Tetragonal Zn2SeTe from first principles

This crystal was derived from Hg2SeTe (P-4m2; itself made from HgTe by substitution) by rearranging the Se and Te atoms into a pattern of space group I-42m, then replacing Hg by Zn.

Method
Structure relaxed by r2SCAN in the program VASP. Also run on that structure: the hybrid HSE06 (VASP). Relaxed separately: PBEsol (VASP) and the machine-learned potential PET-OMAD-S.

Computing times, on virtual CPUs of a shared Intel Xeon server
Method | k-points | One run
r2SCAN (VASP) | 4×4×4 | 3.5 min on 12 CPUs
PBEsol (VASP) | 4×4×4 | 5 min on 2 CPUs
HSE06 (VASP) | 2×2×2 | 4.7 min on 8 CPUs
r2SCANh (VASP) | 2×2×2 | 6.2 min on 8 CPUs
PET-OMAD-S | n/a | under 1 s on 1 CPU
One run is the wall time to compute the 16-atom cell from scratch, at fixed geometry with those k-points, plus any analysis of its bands, orbitals and charges, which differs between methods.

Spin-orbit coupling is left out of the properties listed below, though the crystal holds Te.

Properties
Property | r2SCAN | HSE06 | PBEsol | PET-OMAD-S
Band gap (eV) | 1.65 | 2.13 | 1.08 | n/a
Formation energy (eV/atom) | −0.688 | n/a | −0.517 | −0.522
Volume per atom (Å³) | 25.52 | n/a | 25.07 | 25.08
Bulk modulus (GPa) | n/a | n/a | n/a | 54
Harmonic-mean electron mass (m_e) | 0.117 | n/a | 0.084 | n/a
Harmonic-mean hole mass (m_e) | 0.26 | n/a | 0.21 | n/a

In r2SCAN the gap is direct in this ordered cell; the valence edge is mainly Te p and Se p; the conduction edge is mainly Zn s and Se s.

Stability
At 0 K, PET-OMAD-S finds no imaginary vibration in a supercell of 64 atoms.

Structure
Tetragonal, I-42m (No. 121), with a = 5.896 Å, c = 23.493 Å
Se 4c (0, 1/2, 0), 4e (0, 0, 0.3818)
Te 4e (0, 0, 0.1223), 4d (0, 1/2, 1/4)
Zn 8i (0.267, 0.267, 0.1826), 8i (0.245, 0.245, 0.4422)